Relaxed structures: Sc2Ge2Te5

A uniaxial stress strained Sc2Ge2Te5 along [1-100]. Positive strain is tensile. Indices refer to the conventional cell of the ordered crystal (P-3m1). The atoms and the rest of the lattice relaxed, so that the only stress is the imposed one.

Sc2Ge2Te5 (P-3m1), -1% uniaxial strain along [1-100], relaxed in rev-vdW-DF2 (VASP):
{"group": "C2/m", "cell": {"a": 7.149, "b": 4.178, "c": 17.104, "beta": 90.24}, "sites": [["Ge", "4i", 0.1664, 0.5, 0.1015], ["Sc", "4i", 0.0004, 0, 0.3169], ["Te", "2a", 0, 0, 0], ["Te", "4i", 0.1664, 0.5, 0.4059], ["Te", "4i", 0.1671, 0.5, 0.7943]]}

Sc2Ge2Te5 (P-3m1), -0.5% uniaxial strain along [1-100], relaxed in rev-vdW-DF2 (VASP):
{"group": "C2/m", "cell": {"a": 7.185, "b": 4.173, "c": 17.083, "beta": 90.11}, "sites": [["Ge", "4i", 0.1665, 0.5, 0.1014], ["Sc", "4i", 0.0001, 0, 0.3168], ["Te", "2a", 0, 0, 0], ["Te", "4i", 0.1665, 0.5, 0.4057], ["Te", "4i", 0.1669, 0.5, 0.7944]]}

Sc2Ge2Te5 (P-3m1), +0.5% uniaxial strain along [1-100], relaxed in rev-vdW-DF2 (VASP):
{"group": "C2/m", "cell": {"a": 7.258, "b": 4.165, "c": 17.037, "beta": 90.11}, "sites": [["Ge", "4i", 0.1668, 0.5, 0.8987], ["Sc", "4i", 0.0001, 0, 0.3168], ["Te", "2a", 0, 0, 0], ["Te", "4i", 0.1664, 0.5, 0.2055], ["Te", "4i", 0.1669, 0.5, 0.5947]]}

Sc2Ge2Te5 (P-3m1), +1% uniaxial strain along [1-100], other dimensions held, relaxed in rev-vdW-DF2 (VASP):
{"group": "C2/m", "cell": {"a": 7.294, "b": 4.169, "c": 17.059, "beta": 90.0}, "sites": [["Ge", "4i", 0.1674, 0.5, 0.8989], ["Sc", "4i", 0.0012, 0, 0.6838], ["Te", "2a", 0, 0, 0], ["Te", "4i", 0.1651, 0.5, 0.2051], ["Te", "4i", 0.169, 0.5, 0.5957]]}
